Mg2Co3Pt3C2 (P-4m2)

Mg2Co3Pt3C2 was built from Mg2Co3Ni3C2 (Pmmm; itself made from MgCNi3 by substitution) by rearranging the Co and Ni atoms into a pattern of space group P-4m2, then replacing Ni by Pt.

Method
We optimised the atoms and lattice with plane-wave PBEsol in VASP, keeping the symmetry. We then ran SCAN (VASP) on the result. For comparison we relaxed it with the machine-learned potential MACE-MPA-0.

Computing times, on virtual CPUs of a shared Intel Xeon server
Method | k-points | One run
PBEsol (VASP) | 9×9×5 | 4.6 min on 4 CPUs
SCAN (VASP) | 9×9×5 | 13 min on 4 CPUs
MACE-MPA-0 | n/a | under 1 s on 1 CPU
One run is the wall time to compute the 10-atom cell from scratch, at fixed geometry with those k-points, plus any analysis of its bands, orbitals and charges, which differs between methods.

The formation energy's elemental references include diamond-cubic C. The density of states is a broadened average over interpolated bands, and can be 20% or more from the value at the Fermi level itself. The spins were started parallel, and another order may lie lower.

Structure
The crystal is tetragonal, P-4m2 (No. 115), with a = 3.972 Å, c = 7.900 Å. Its sites are C 2f (1/2, 1/2, 0.263); Mg 1d (0, 0, 1/2), 1a (0, 0, 0); Co 1c (1/2, 1/2, 1/2), 2g (1/2, 0, 0.259); Pt 2g (0, 1/2, 0.266), 1b (1/2, 1/2, 0).

Properties
Property | PBEsol | MACE-MPA-0 | SCAN
Formation energy (eV/atom) | −0.079 | −0.117 | n/a
Spin moment per atom (μB) | 0.30 | n/a | 0.50
Volume per atom (Å³) | 12.46 | 12.54 | n/a
Density of states at E_F (states/eV per atom) | 0.79 | n/a | 0.31

It has no band gap in PBEsol, and the states at the Fermi level are mainly Co d. Local-orbital PBEsol in the program CP2K has no result, as it didn't converge within the allowed steps.

Stability
At 0 K, MACE-MPA-0 finds it unstable, with imaginary vibration at the zone centre (down to 68i cm⁻¹).